Relaxed structures from a DFT study of interstitial As in Si3N4 (P31c)

They can include metastable forms and reference structures, such as a clean host or a free molecule. Learned potentials proposed many of the starting structures, and made any amorphous part.

A periodic cell (AsN48Si36, charge -3), relaxed in r2SCAN:
85
Lattice="3.8763 -6.7139 5.6197 -7.7525 0 5.6197 -3.8763 -6.7139 -5.6197" pbc="T T T"
N -3.921 -6.778 -3.974
N -2.707 -8.912 -2.604
N -6.351 -6.724 -2.605
N -2.587 -4.671 -2.634
N -8.928 -6.575 -1.392
N -1.707 -11.144 -1.276
N -5.019 -9.357 -1.276
N -1.045 -6.575 -1.314
N -5.418 -4.462 -1.344
N -1.328 -2.468 -1.267
Si -3.529 -8.462 -1.164
N -3.822 -6.767 -1.195
Si -5.443 -6.192 -1.212
Si -2.495 -5.66 -1.185
Si -1.246 -10.037 -0.003
Si -6.204 -9.514 -0.001
Si -0.175 -7.34 -0.05
Si -7.965 -7.026 0.049
Si -2.402 -2.905 -0.005
N -6.168 -6.925 0.139
Si -5.466 -3.415 0.089
N -2.569 -8.878 0.201
N -2.634 -4.624 0.198
As -7.759 -4.588 0.569
N -1.178 -10.858 1.543
N -5.526 -9.048 1.547
N -0.991 -7.06 1.508
N -1.742 -2.347 1.535
Si 0.282 -11.793 1.644
Si -10.338 -7.899 1.635
Si -2.51 -7.877 1.618
Si -5.451 -7.314 1.643
N -8.819 -7.138 1.596
N -3.814 -6.745 1.64
Si -3.522 -5.031 1.637
N -4.964 -4.088 1.64
Si -1.679 -0.621 1.623
N -0.001 -4.492 2.472
N -3.876 -11.208 2.566
Si -7.966 -6.056 2.732
Si -4.128 -12.907 2.818
Si -2.284 -10.568 2.832
Si -5.224 -10.153 2.83
Si -0.242 -6.171 2.787
Si 1.571 -3.861 2.808
Si -1.334 -3.446 2.805
Si -6.158 -3.823 2.912
Si -9.086 -3.441 2.876
N -6.515 -11.307 3.016
N -2.64 -8.87 3.018
N 1.399 -6.66 3.004
N -6.286 -6.616 2.974
N -2.576 -4.627 3.011
N -6.587 -2.125 3.006
N -7.726 -4.411 3.326
N -5.057 -9.222 4.281
N -1.033 -6.416 4.328
Si -6.503 -12.368 4.399
Si -3.559 -8.367 4.412
N -3.863 -6.679 4.429
Si -5.486 -6.089 4.434
N -5.343 -4.365 4.373
Si -7.51 -1.732 4.447
Si 2.197 -6.169 4.451
Si -2.551 -5.566 4.454
N -7.633 -9.026 5.362
N -0.122 -9.039 5.369
N -3.884 -2.13 5.352
Si -0.294 -7.349 5.607
Si -5.183 -3.212 5.628
Si -5.969 -9.777 5.697
N -6.758 -11.373 5.763
N -2.607 -8.675 5.788
N 1.361 -6.783 5.823
N -6.318 -6.705 5.811
N -2.662 -4.53 5.825
N -6.57 -2.171 5.823
N -1.052 -6.991 7.135
N -5.587 -8.994 7.232
Si -5.525 -7.273 7.249
Si -3.56 -4.978 7.241
N -5.024 -4.063 7.162
Si -2.58 -7.8 7.265
N -3.894 -6.673 7.261
N -3.943 -6.751 10.05

A periodic cell (AsN48Si36, charge -3), relaxed in r2SCAN:
85
Lattice="3.8763 -6.7139 5.6197 -7.7525 0 5.6197 -3.8763 -6.7139 -5.6197" pbc="T T T"
N -3.866 -6.705 -3.995
N -2.501 -4.653 -2.698
N -2.655 -8.841 -2.609
N -6.306 -6.691 -2.611
N -4.862 -4.396 -1.494
N -8.874 -6.574 -1.357
N -1.701 -11.114 -1.282
N -5.005 -9.364 -1.296
N -1.042 -6.414 -1.294
N -1.166 -2.601 -1.296
Si -3.559 -8.394 -1.177
N -3.888 -6.732 -1.174
Si -5.567 -5.992 -1.155
Si -2.628 -5.566 -1.214
Si -1.352 -9.999 0.024
Si -6.167 -9.568 -0.019
Si -7.94 -7.258 -0.036
Si -0.225 -7.258 -0.024
Si -5.325 -3.358 -0.045
Si -2.317 -2.889 -0.008
N -2.621 -8.824 0.197
N -6.227 -6.973 0.159
N -2.589 -4.591 0.219
N -1.183 -10.802 1.539
N -5.555 -9.061 1.524
N -8.755 -7.016 1.51
N -1.012 -7.01 1.519
N -1.654 -2.317 1.52
Si 0.288 -11.698 1.634
Si -10.299 -7.818 1.627
Si -2.544 -7.841 1.625
Si -5.476 -7.338 1.636
N -3.855 -6.713 1.638
Si -3.522 -5.007 1.628
N -4.928 -4.034 1.596
Si -1.624 -0.574 1.633
N -3.874 -11.174 2.344
N 0.029 -4.476 2.466
N -7.687 -4.459 2.603
Si -4.052 -12.833 2.829
Si -5.2 -10.156 2.792
Si -0.213 -6.16 2.801
Si -7.973 -6.143 2.81
Si -6.112 -3.805 2.817
Si 1.585 -3.811 2.808
Si -9.049 -3.438 2.786
Si -1.324 -3.447 2.792
N -6.493 -11.314 3.021
Si -2.289 -10.559 2.978
N -2.643 -8.829 3.002
N -6.317 -6.671 2.988
N 1.429 -6.696 3.004
N -2.577 -4.621 3.017
N -6.544 -2.122 3.007
N -5.178 -9.116 4.218
N -0.993 -6.384 4.341
Si -6.436 -12.33 4.432
Si -3.538 -8.472 4.446
N -3.861 -6.713 4.433
Si -5.48 -6.153 4.421
Si 2.231 -6.142 4.448
Si -2.545 -5.603 4.449
N -5.536 -4.405 4.357
Si -7.436 -1.697 4.435
As -3.461 -11.131 5.238
N -7.758 -8.95 5.323
N -3.885 -2.254 5.294
N -0.004 -8.966 5.357
Si -6.16 -9.609 5.567
Si -0.254 -7.301 5.638
Si -5.222 -3.275 5.618
N -6.621 -11.287 5.783
N -2.485 -8.566 5.799
N 1.421 -6.756 5.821
N -6.325 -6.723 5.818
N -2.667 -4.564 5.817
N -6.51 -2.118 5.83
N -5.53 -9.028 7.117
Si -5.491 -7.289 7.236
N -0.987 -6.967 7.183
Si -3.542 -4.991 7.25
N -5.017 -4.071 7.16
Si -2.509 -7.763 7.274
N -3.874 -6.68 7.282
N -3.896 -6.718 10.064

A periodic cell (AsN96Si72, charge +3), relaxed in r2SCAN:
169
Lattice="0 13.4278 0 11.6288 6.7139 0 -3.8763 6.7139 -11.2395" pbc="T T T"
Si -1.349 16.871 -11.227
Si 7.538 19.585 -11.215
Si 5.445 23.967 -11.21
N -2.658 8.853 -11.025
N 1.249 11.31 -11.027
N -2.452 13.407 -11.02
N 5.307 13.4 -11.028
N 1.202 15.563 -11.029
N -2.626 18.029 -11.02
N 5.13 18.037 -11.028
N 1.421 20.122 -11.025
N 5.09 22.279 -11.01
N 2.719 9.331 -9.715
N -1.685 11.117 -9.714
N 2.855 13.122 -9.716
N -1.16 16.042 -9.708
N 6.595 16.051 -9.716
N 2.19 17.824 -9.717
N -1.026 19.836 -9.712
N 6.724 19.839 -9.703
N 6.072 24.545 -9.699
Si 1.326 12.314 -9.615
Si -1.622 12.853 -9.6
Si 6.126 12.852 -9.598
N 0.005 13.427 -9.595
N 7.758 13.432 -9.59
Si 0.317 15.129 -9.601
Si 8.057 15.132 -9.619
Si -2.56 19.021 -9.599
Si 5.194 19.019 -9.597
Si 2.255 19.551 -9.614
N 3.878 20.142 -9.593
Si 4.191 21.84 -9.592
N 0.003 8.955 -8.72
N 3.879 15.665 -8.737
N 7.755 22.381 -8.743
Si -0.198 7.261 -8.47
Si 1.583 9.616 -8.453
Si -1.355 9.988 -8.462
Si 3.658 13.976 -8.44
Si -2.304 16.318 -8.434
Si 5.45 16.32 -8.443
Si 2.526 16.699 -8.443
Si 7.535 20.695 -8.432
Si 6.404 23.414 -8.429
N -2.64 8.843 -8.215
N 1.221 11.297 -8.219
N -2.454 13.434 -8.213
N 5.302 13.449 -8.214
N 1.246 15.543 -8.215
N -2.652 18.014 -8.208
N 5.09 18.006 -8.212
N 1.426 20.15 -8.216
N 5.116 22.264 -8.207
N -1.006 7.052 -6.879
N 2.172 9.026 -6.893
N -1.139 10.785 -6.88
N 6.604 10.811 -6.897
N 2.847 13.722 -6.906
N -1.696 15.73 -6.9
N 6.08 15.742 -6.907
N 2.713 17.529 -6.908
N 6.722 20.456 -6.9
Si 2.263 7.283 -6.818
Si 8.071 11.72 -6.793
Si 0.341 11.751 -6.813
N 0.004 13.427 -6.783
N 7.755 13.436 -6.773
Si -1.631 14.002 -6.799
Si 6.113 14.01 -6.796
Si 1.326 14.55 -6.798
Si 9.044 14.542 -6.84
Si 4.188 18.437 -6.798
N 3.875 20.141 -6.779
Si 5.194 21.271 -6.791
N 0.016 17.859 -5.952
N 7.712 17.904 -5.956
N 3.894 11.209 -5.943
Si -0.231 6.07 -5.641
Si 2.585 10.164 -5.638
Si 5.466 10.545 -5.621
Si 3.672 12.899 -5.628
Si -1.354 16.838 -5.623
Si 6.357 16.871 -5.634
Si 1.598 17.213 -5.63
Si 9.274 17.363 -5.638
Si 7.51 19.607 -5.624
N 1.369 6.759 -5.389
N 5.07 8.862 -5.41
N 1.215 11.243 -5.386
N 9.03 11.331 -5.416
N 5.309 13.421 -5.402
N 1.225 15.543 -5.4
N 9.152 15.579 -5.365
N 5.1 18.026 -5.399
N 9.181 20.072 -5.422
As -0.209 8.87 -5.239
N -1.156 2.607 -4.092
N -1.028 6.441 -4.114
N 2.709 9.321 -4.104
N 6.079 11.121 -4.093
N 2.852 13.108 -4.098
N 6.626 16.056 -4.111
N 2.177 17.835 -4.104
N 9.949 17.829 -4.091
N 6.721 19.839 -4.093
Si 2.253 6.129 -3.972
N 3.869 6.716 -3.981
Si 4.208 8.408 -3.979
Si 1.324 12.31 -3.975
Si 9.049 12.296 -3.983
Si 6.122 12.854 -3.979
N 0.009 13.422 -3.982
N 7.764 13.443 -3.987
Si 0.325 15.128 -3.977
Si 5.19 19.019 -3.977
Si 10.006 19.593 -3.975
Si 8.069 15.13 -3.946
N -0.029 8.945 -3.254
N 7.757 8.955 -3.134
N 3.886 15.667 -3.145
Si -0.222 7.176 -2.764
Si 7.53 7.269 -2.812
Si 1.64 9.639 -2.795
Si 9.329 9.601 -2.812
Si 6.407 9.99 -2.814
Si 3.659 13.98 -2.818
Si 5.457 16.316 -2.817
Si 2.535 16.703 -2.818
Si 10.202 16.758 -2.756
N 1.421 6.739 -2.593
N 5.121 8.833 -2.596
N 1.193 11.284 -2.598
N 8.977 11.299 -2.599
N 5.304 13.454 -2.599
N 1.256 15.544 -2.598
N 9.003 15.545 -2.576
N 5.092 18.003 -2.599
N 9.177 20.163 -2.596
N 2.719 4.102 -1.291
N 6.729 7.019 -1.284
N 2.143 9.023 -1.276
N 9.944 9.031 -1.283
N 6.597 10.81 -1.285
N 2.849 13.729 -1.289
N 10.612 13.759 -1.261
N 6.08 15.742 -1.291
N 10.492 17.503 -1.254
Si 4.197 5.011 -1.173
N 3.88 6.716 -1.174
Si 2.255 7.283 -1.155
Si 10.001 7.3 -1.166
Si 5.201 7.836 -1.169
Si 0.325 11.741 -1.153
Si 8.067 11.723 -1.168
N 0.003 13.432 -1.171
N 7.756 13.427 -1.171
Si 6.122 14.008 -1.17
Si 1.325 14.554 -1.173
Si 9.059 14.549 -1.14
N 0.002 4.481 -0.321
N 3.875 11.183 -0.324
N 7.762 17.903 -0.32
Si 1.575 3.827 -0.015
Si 7.538 6.166 -0.007
Si 10.278 10.159 -0.008
Si 5.451 10.533 -0.009
Si 3.658 12.872 -0.015
Si 6.408 16.871 -0.012

A periodic cell (AsN96Si72, charge +3), relaxed in r2SCAN:
169
Lattice="0 13.4278 0 11.6288 6.7139 0 -3.8763 6.7139 -11.2395" pbc="T T T"
Si 1.581 17.255 -11.237
N -2.651 8.821 -11.015
N 1.22 11.313 -11.016
N 5.3 13.352 -11.038
N -2.508 13.456 -11.015
N 1.192 15.57 -11.022
N -2.654 17.982 -11.01
N 5.157 18.052 -11.036
N 1.421 20.131 -11.019
N 5.279 22.283 -10.978
As 7.434 22.152 -10.809
N 6.723 19.929 -9.76
N 2.741 9.343 -9.727
N -1.704 11.116 -9.72
N 2.839 13.125 -9.709
N -1.18 16.03 -9.722
N 6.592 16.032 -9.709
N 2.2 17.834 -9.711
N -1.029 19.824 -9.711
N 6.063 24.542 -9.701
Si 1.309 12.306 -9.593
Si -1.628 12.838 -9.591
Si 6.124 12.876 -9.589
N -0.015 13.428 -9.598
N 7.755 13.421 -9.596
Si 0.32 15.122 -9.596
Si 8.074 15.123 -9.593
Si -2.557 19.023 -9.598
Si 5.159 19.021 -9.61
Si 2.233 19.565 -9.596
N 3.876 20.161 -9.605
Si 4.179 21.847 -9.553
N 0.004 8.953 -8.759
N 3.877 15.673 -8.752
N 7.707 22.366 -8.837
Si -0.224 7.266 -8.434
Si 1.573 9.603 -8.431
Si -1.347 9.986 -8.432
Si 3.649 13.985 -8.43
Si 5.45 16.317 -8.431
Si -2.248 16.353 -8.416
Si 2.523 16.702 -8.432
Si 7.533 20.61 -8.356
Si 6.318 23.476 -8.365
N -2.628 8.83 -8.213
N 1.21 11.29 -8.215
N -2.46 13.442 -8.207
N 5.294 13.451 -8.212
N 1.238 15.546 -8.213
N -2.692 17.998 -8.217
N 5.111 18.024 -8.223
N 1.422 20.167 -8.214
N 5.118 22.259 -8.188
N -1.033 7.014 -6.905
N 2.198 9.027 -6.907
N -1.163 10.815 -6.906
N 6.606 10.795 -6.865
N 2.847 13.734 -6.901
N -1.741 15.735 -6.896
N 6.062 15.747 -6.901
N 2.72 17.523 -6.905
N 6.722 20.459 -6.871
Si 2.238 7.293 -6.786
Si 0.315 11.723 -6.789
Si 8.072 11.742 -6.772
N -0.001 13.429 -6.79
N 7.749 13.432 -6.786
Si -1.625 13.996 -6.769
Si 6.118 14.015 -6.783
Si 1.319 14.55 -6.786
Si 9.071 14.553 -6.789
Si 4.19 18.439 -6.788
N 3.873 20.14 -6.789
Si 5.174 21.262 -6.751
N 3.879 11.189 -5.935
N -0.005 17.895 -5.944
N 7.751 17.905 -5.935
Si -0.224 6.155 -5.633
Si 2.524 10.156 -5.626
Si 5.437 10.54 -5.583
Si 3.654 12.879 -5.624
Si -1.354 16.868 -5.608
Si 6.397 16.871 -5.623
Si 1.572 17.246 -5.628
Si 9.324 17.252 -5.629
Si 7.533 19.578 -5.585
N 1.415 6.691 -5.402
N 5.085 8.851 -5.385
N 1.242 11.309 -5.404
N 8.998 11.313 -5.4
N 5.301 13.399 -5.404
N 1.198 15.562 -5.407
N 8.967 15.565 -5.401
N 5.126 18.037 -5.407
N 9.171 20.12 -5.397
N -1.166 2.613 -4.087
N -1.032 6.405 -4.091
N 2.711 9.329 -4.091
N 6.065 11.117 -4.072
N 2.847 13.121 -4.094
N 6.589 16.049 -4.093
N 2.185 17.822 -4.095
N 9.939 17.829 -4.091
N 6.717 19.836 -4.076
Si 2.249 6.121 -3.991
N 3.871 6.712 -3.971
Si 4.183 8.412 -3.966
Si 1.319 12.31 -3.99
Si 9.063 12.305 -3.979
Si 6.119 12.851 -3.975
N -0.001 13.426 -3.974
N 7.753 13.43 -3.967
Si 0.312 15.127 -3.978
Si 8.052 15.131 -3.998
Si 5.188 19.017 -3.974
Si 10.001 19.565 -3.977
N -0.005 8.954 -3.095
N 7.747 8.951 -3.122
N 3.873 15.662 -3.116
Si -0.203 7.262 -2.854
Si 7.528 7.265 -2.807
Si 1.576 9.615 -2.825
Si 9.317 9.6 -2.814
Si 6.397 9.983 -2.805
Si 3.65 13.973 -2.817
Si 5.443 16.317 -2.821
Si 2.52 16.695 -2.82
Si 10.27 16.706 -2.832
N 1.418 6.719 -2.594
N 5.111 8.833 -2.583
N 1.212 11.294 -2.596
N 8.97 11.297 -2.588
N 5.294 13.448 -2.592
N 1.24 15.541 -2.591
N 8.981 15.557 -2.592
N 5.083 18.003 -2.59
N 9.168 20.148 -2.591
N 2.71 4.097 -1.285
N 6.716 7.024 -1.276
N 2.171 9.024 -1.274
N 9.921 9.013 -1.277
N 6.6 10.804 -1.271
N 2.842 13.719 -1.284
N 10.608 13.748 -1.265
N 6.074 15.739 -1.283
N 10.479 17.509 -1.262
Si 4.183 5.008 -1.176
N 3.87 6.711 -1.157
Si 2.259 7.287 -1.198
Si 9.992 7.282 -1.177
Si 5.189 7.84 -1.165
Si 0.335 11.745 -1.183
Si 8.064 11.716 -1.174
N -0.004 13.426 -1.163
N 7.743 13.43 -1.151
Si 6.1 14.007 -1.173
Si 1.32 14.544 -1.176
Si 9.028 14.533 -1.231
N 0.013 4.413 -0.326
N 3.886 11.2 -0.316
N 7.71 17.897 -0.329
Si 1.601 3.774 -0.005
Si 7.506 6.174 0
Si 10.267 10.114 0
Si 2.561 10.164 -0.015
Si 11.405 12.762 -0.042
Si 3.66 12.89 -0.004
Si 6.351 16.87 -0.011
Si 9.281 17.37 -0.016

A periodic cell (AsN48Si36, charge -2, atomic moments summing to 0.6 μB), relaxed in r2SCAN:
85
Lattice="3.8763 -6.7139 5.6197 -7.7525 0 5.6197 -3.8763 -6.7139 -5.6197" pbc="T T T"
N -3.817 -6.671 -3.978
N -2.643 -8.818 -2.589
N -6.274 -6.654 -2.599
N -2.537 -4.593 -2.593
N -1.63 -11.084 -1.257
N -5.016 -9.273 -1.258
N -8.843 -6.564 -1.312
N -0.992 -6.365 -1.265
N -5.322 -4.352 -1.313
N -1.123 -2.594 -1.266
Si -3.528 -8.36 -1.163
N -3.838 -6.674 -1.165
Si -5.463 -6.06 -1.187
Si -2.527 -5.549 -1.158
Si -1.318 -9.952 0.049
Si -6.15 -9.57 0.049
Si -7.955 -7.242 -0.025
Si -0.206 -7.238 0.012
Si -5.181 -3.243 -0.025
Si -2.271 -2.839 0.011
N -2.533 -8.69 0.184
N -6.326 -6.642 0.193
N -2.613 -4.537 0.232
As -3.844 -11.155 1.056
N -8.739 -7.001 1.538
N -4.998 -4.045 1.537
Si 0.409 -11.675 1.634
N -0.97 -10.68 1.591
N -5.688 -8.903 1.588
Si -10.27 -7.809 1.641
Si -5.521 -7.212 1.633
N -0.997 -6.964 1.554
N -3.866 -6.66 1.642
Si -3.531 -4.966 1.641
N -1.637 -2.291 1.553
Si -2.538 -7.779 1.653
Si -1.573 -0.549 1.654
N -7.721 -4.442 2.484
N 0.031 -4.443 2.551
Si -4.069 -12.797 2.799
Si -2.311 -10.528 2.798
Si -5.155 -10.141 2.797
Si -7.958 -6.119 2.814
Si -0.194 -6.133 2.842
Si -6.151 -3.809 2.814
Si 1.607 -3.792 2.842
Si -9.054 -3.398 2.814
Si -1.32 -3.402 2.841
N -6.484 -11.303 3.021
N -2.653 -8.797 3.021
N 1.455 -6.654 3.032
N -6.306 -6.591 3.027
N -2.595 -4.569 3.031
N -6.568 -2.142 3.028
N -3.845 -11.155 3.495
N -5.122 -9.123 4.307
Si -6.376 -12.302 4.433
Si -3.573 -8.39 4.432
N -1.014 -6.397 4.363
N -5.543 -4.367 4.354
N -3.853 -6.677 4.455
Si -5.483 -6.104 4.461
Si 2.293 -6.114 4.457
Si -2.548 -5.565 4.457
Si -7.402 -1.672 4.462
N -7.729 -8.914 5.31
N 0.039 -8.912 5.311
N -3.845 -2.213 5.312
Si -6.152 -9.555 5.594
Si -5.182 -3.25 5.632
Si -0.189 -7.231 5.669
N -6.447 -11.265 5.813
N -2.639 -8.847 5.813
N 1.511 -6.811 5.805
N -2.76 -4.539 5.804
N -6.316 -6.686 5.851
N -6.481 -2.104 5.851
N -5.55 -8.996 7.156
N -0.996 -7.167 7.21
N -5.023 -4.071 7.175
Si -2.546 -7.866 7.253
Si -5.486 -7.265 7.261
N -3.852 -6.708 7.261
Si -3.548 -4.998 7.274
N -3.844 -6.688 10.075

A periodic cell (AsN48Si36, charge -2, atomic moments summing to 0.6 μB), relaxed in r2SCAN:
85
Lattice="3.8763 -6.7139 5.6197 -7.7525 0 5.6197 -3.8763 -6.7139 -5.6197" pbc="T T T"
N -3.903 -6.755 -3.917
N -2.699 -8.892 -2.569
N -6.344 -6.719 -2.571
N -2.65 -4.635 -2.583
N -8.935 -6.826 -1.451
N -1.752 -11.143 -1.259
N -5.494 -4.445 -1.253
N -5.029 -9.374 -1.239
N -1.043 -6.43 -1.219
N -1.183 -2.623 -1.226
Si -3.528 -8.478 -1.108
N -3.858 -6.766 -1.135
Si -5.488 -6.189 -1.147
Si -2.57 -5.622 -1.143
Si -1.162 -10.115 0.038
Si -6.196 -9.6 0.037
Si -0.217 -7.275 0.048
Si -8.005 -7.207 0.005
Si -5.262 -3.298 0.024
Si -2.326 -2.911 0.034
N -2.56 -8.887 0.238
N -6.268 -6.873 0.207
N -2.688 -4.603 0.243
N -1.284 -10.843 1.647
N -5.545 -9.068 1.558
Si -2.544 -7.898 1.649
N -8.779 -7.125 1.621
N -1.032 -7.037 1.576
N -5.065 -4.118 1.565
N -1.723 -2.339 1.57
Si 0.175 -11.744 1.723
Si -10.334 -7.879 1.678
Si -5.496 -7.344 1.674
N -3.865 -6.754 1.677
Si -3.581 -5.045 1.669
Si -1.654 -0.608 1.666
N -0.025 -4.494 2.493
N -3.938 -11.245 2.646
N -7.781 -4.514 2.678
Si -4.147 -12.976 2.837
Si -0.228 -6.172 2.834
Si 1.55 -3.857 2.842
Si -1.36 -3.457 2.843
Si -2.374 -10.569 2.901
Si -5.277 -10.158 2.875
Si -7.991 -6.221 2.876
Si -6.199 -3.85 2.86
Si -9.135 -3.44 2.864
N -6.323 -6.678 3.038
N -6.611 -2.18 3.012
N -6.543 -11.314 3.068
N -2.687 -8.871 3.066
N 1.411 -6.692 3.06
N -2.649 -4.606 3.051
N -5.15 -9.109 4.263
N -1.034 -6.405 4.359
N -5.548 -4.399 4.376
Si -3.602 -8.381 4.451
N -3.877 -6.683 4.486
Si -5.513 -6.136 4.485
Si 2.262 -6.147 4.477
Si -2.562 -5.581 4.487
Si -7.44 -1.697 4.47
Si -6.356 -12.281 4.554
N -0.021 -8.979 5.331
N -7.708 -8.912 5.347
N -3.884 -2.246 5.383
Si -0.23 -7.285 5.617
As -4.421 -11.356 5.696
Si -6.124 -9.688 5.667
Si -5.225 -3.274 5.662
N -7.16 -11.192 5.775
N -2.635 -8.801 5.822
N 1.415 -6.769 5.853
N -6.34 -6.688 5.883
N -2.676 -4.585 5.873
N -6.539 -2.153 5.87
N -1.047 -7.034 7.118
N -5.628 -9.009 7.242
N -5.054 -4.117 7.186
Si -2.577 -7.848 7.276
Si -5.527 -7.293 7.293
N -3.89 -6.725 7.289
Si -3.572 -5.021 7.306
N -3.874 -6.73 10.11

A periodic cell (AsN48Si36, charge +3), relaxed in HSE06:
85
Lattice="3.8763 -6.7139 5.6197 -7.7525 0 5.6197 -3.8763 -6.7139 -5.6197" pbc="T T T"
N -3.9 -6.711 -3.991
N -2.687 -8.837 -2.608
N -6.354 -6.648 -2.62
N -2.704 -4.49 -2.587
N -1.73 -11.135 -1.312
N -5.067 -9.315 -1.299
N -8.821 -6.423 -1.297
N -1.061 -6.39 -1.307
N -5.57 -4.398 -1.31
N -1.202 -2.605 -1.314
Si -3.59 -8.411 -1.195
N -3.893 -6.705 -1.184
Si -5.526 -6.156 -1.179
Si -2.588 -5.585 -1.186
Si -1.379 -9.992 -0.053
Si -0.239 -7.264 -0.055
Si -6.207 -9.6 -0.018
Si -8.005 -7.27 -0.016
Si -5.32 -3.323 0.016
Si -2.263 -2.924 0.003
N -2.656 -8.839 0.193
N -6.358 -6.732 0.199
N -2.698 -4.573 0.201
N -1.161 -10.782 1.525
N -5.57 -9.03 1.509
N -1.031 -7.063 1.531
N -8.815 -7.006 1.511
N -5.03 -4.071 1.525
N -1.762 -2.301 1.519
Si 0.31 -11.744 1.596
Si -10.331 -7.838 1.619
Si -2.606 -7.842 1.589
Si -5.539 -7.301 1.62
N -3.899 -6.724 1.632
Si -3.576 -5.022 1.636
Si -1.656 -0.566 1.635
N -3.937 -11.2 2.459
N -7.753 -4.497 2.466
N -0.018 -4.434 2.456
Si -4.141 -12.888 2.811
Si -2.377 -10.628 2.771
Si -5.286 -10.162 2.779
Si -7.983 -6.185 2.781
Si -0.281 -6.074 2.769
Si -6.191 -3.833 2.81
Si 1.56 -3.795 2.779
Si -9.052 -3.449 2.771
Si -1.381 -3.419 2.806
N -6.548 -11.319 3.011
N -2.526 -8.87 3.04
N 1.311 -6.803 3.032
N -6.348 -6.703 3.011
N -2.62 -4.624 3.001
N -6.6 -2.155 3.006
As -0.097 -8.913 3.158
N -5.031 -9.34 4.305
N -1.057 -6.438 4.301
N -5.569 -4.408 4.321
Si -6.468 -12.314 4.426
Si -3.574 -8.419 4.442
N -3.892 -6.732 4.431
Si -5.524 -6.138 4.424
Si 2.214 -6.146 4.435
Si -2.602 -5.59 4.438
Si -7.455 -1.693 4.441
N -0.036 -8.95 5.125
N -7.776 -8.956 5.289
N -3.901 -2.24 5.301
Si -6.199 -9.61 5.568
Si -0.254 -7.185 5.636
Si -5.247 -3.277 5.602
N -6.562 -11.291 5.81
N -2.652 -8.834 5.827
N -6.359 -6.734 5.811
N 1.39 -6.737 5.822
N -2.685 -4.582 5.817
N -6.536 -2.122 5.819
N -5.622 -9.026 7.14
N -1.047 -7.059 7.144
N -5.069 -4.111 7.129
Si -5.526 -7.278 7.213
Si -3.592 -5.008 7.238
Si -2.598 -7.845 7.26
N -3.908 -6.715 7.25
N -3.919 -6.717 10.054

A periodic cell (AsN48Si36, charge +2, net moment 1 μB), relaxed in HSE06:
85
Lattice="3.8763 -6.7139 5.6197 -7.7525 0 5.6197 -3.8763 -6.7139 -5.6197" pbc="T T T"
N -3.88 -6.731 -3.967
N -2.447 -8.858 -2.551
N -6.327 -6.7 -2.598
N -2.617 -4.608 -2.606
N -1.704 -11.137 -1.27
N -5.002 -9.333 -1.304
N -8.776 -6.411 -1.292
N -1.023 -6.379 -1.284
N -5.547 -4.415 -1.276
N -1.171 -2.605 -1.289
N -3.857 -6.729 -1.179
Si -5.497 -6.146 -1.182
Si -2.573 -5.573 -1.17
Si -3.545 -8.417 -1.15
Si -6.165 -9.603 -0.018
Si -7.964 -7.261 -0.027
Si -0.233 -7.171 0.033
Si -5.225 -3.279 -0.003
Si -2.309 -2.882 -0.006
Si -1.434 -10.059 0.053
N -2.636 -8.844 0.235
N -6.321 -6.75 0.198
N -2.671 -4.571 0.213
N -5.559 -9.024 1.527
N -8.797 -6.977 1.501
N -1.025 -7.038 1.546
N -5.04 -4.101 1.523
N -1.674 -2.32 1.526
Si 0.322 -11.741 1.644
N -1.146 -10.81 1.556
Si -10.316 -7.819 1.587
Si -5.49 -7.277 1.618
N -3.866 -6.714 1.634
Si -3.568 -5.007 1.634
Si -1.642 -0.592 1.638
Si -2.568 -7.843 1.662
N -3.856 -11.204 2.49
N -0.023 -4.473 2.482
N -7.759 -4.435 2.475
Si -4.093 -12.891 2.796
Si -2.299 -10.549 2.837
Si -5.19 -10.175 2.782
Si -0.236 -6.162 2.827
Si -7.975 -6.098 2.783
Si 1.557 -3.932 2.781
Si -6.174 -3.814 2.796
Si -9.115 -3.421 2.809
Si -1.38 -3.449 2.797
N -6.492 -11.323 3.005
N -2.685 -8.865 3.032
N -6.327 -6.654 2.997
N 1.424 -6.653 3.007
N -2.64 -4.605 3.023
N -6.539 -2.135 3.026
As -8.011 -8.872 3.262
N -5.069 -9.323 4.319
N -1.033 -6.417 4.341
N -5.567 -4.396 4.327
Si -6.43 -12.321 4.434
N -3.882 -6.715 4.45
Si -5.5 -6.12 4.435
Si -2.561 -5.597 4.443
Si -7.44 -1.711 4.44
Si -3.568 -8.412 4.455
Si 2.251 -6.171 4.456
N -7.815 -8.943 5.208
N -0.005 -8.956 5.305
N -3.872 -2.243 5.337
Si -6.149 -9.634 5.622
Si -0.229 -7.275 5.618
Si -5.225 -3.287 5.602
N -6.573 -11.29 5.816
N -2.641 -8.843 5.832
N 1.42 -6.753 5.832
N -6.334 -6.744 5.816
N -2.659 -4.574 5.821
N -6.512 -2.133 5.837
N -5.629 -9.019 7.142
N -1.034 -7.02 7.143
N -5.046 -4.157 7.121
Si -3.541 -5.049 7.23
Si -2.554 -7.85 7.255
Si -5.51 -7.283 7.251
N -3.876 -6.735 7.254
N -3.869 -6.722 10.074
